Crystal record: In2AlGaSe6 (R3m)

This crystal was modelled from InGaSe3 (Cm; itself made from In2Se3 by substitution) by making a 1 + 1 superlattice of Ga and Al (0001) planes (on the ordered crystal's own axes).

Method
r2SCAN+D3(BJ): meta-GGA DFT (VASP), gave the structure
HSE06+D3(BJ): hybrid DFT (VASP), at the r2SCAN+D3(BJ) geometry
rev-vdW-DF2: plane-wave DFT (VASP), relaxed for itself

Computing times, on virtual CPUs of a shared Intel Xeon server
Method | k-points | One run
r2SCAN+D3(BJ) (VASP) | 7×7×7 | 2.4 min on 4 CPUs
rev-vdW-DF2 (VASP) | 7×7×7 | 3.3 min on 4 CPUs
r2SCAN (VASP) | 7×7×7 | 35 min on 2 CPUs
TASK (VASP) | 7×7×7 | 21 min on 2 CPUs
M06 (VASP) | 4×4×4 | 88 min on 16 CPUs
HSE06+D3(BJ) (VASP) | 4×4×4 | 12 min on 16 CPUs
One run is the wall time to compute the 10-atom cell from scratch, at fixed geometry with those k-points, plus any analysis of its bands, orbitals and charges, which differs between methods.

Structure
data_In2AlGaSe6
_symmetry_space_group_name_H-M 'R3m'
_symmetry_Int_Tables_number 160
_cell_length_a 3.917
_cell_length_b 3.917
_cell_length_c 57.345
_cell_angle_alpha 90
_cell_angle_beta 90
_cell_angle_gamma 120
loop_
_atom_site_label
_atom_site_fract_x
_atom_site_fract_y
_atom_site_fract_z
Al1 0 0 0.0959
Ga1 0 0 0.596
Se1 0 0 0.6368
Se2 0 0 0.1363
Se3 0 0 0.0235
Se4 0 0 0.5232
Se5 0 0 0.4119
Se6 0 0 0.9112
In1 0 0 0.3327
In2 0 0 0.8325

Properties
Property | r2SCAN+D3(BJ) | HSE06+D3(BJ) | rev-vdW-DF2
Band gap (eV) | 0.99 | 1.42 | 0.41
Formation energy (eV/atom) | −0.747 | n/a | −0.582
Volume per atom (Å³) | 25.40 | n/a | 25.88
Harmonic-mean electron mass (m_e) | 0.158 | n/a | 0.102

In r2SCAN+D3(BJ) the gap is nearly direct in this ordered cell; the valence edge is mainly Se p. M06 typically makes a semiconductor's gap 0.5 eV too wide. The hybrid M06 in the program VASP disagrees on the band gap, giving 2.05 eV.

Stability
At 0 K, the machine-learned potential SevenNet-l3i5+D3(BJ) finds no imaginary vibration in a supercell of 40 atoms.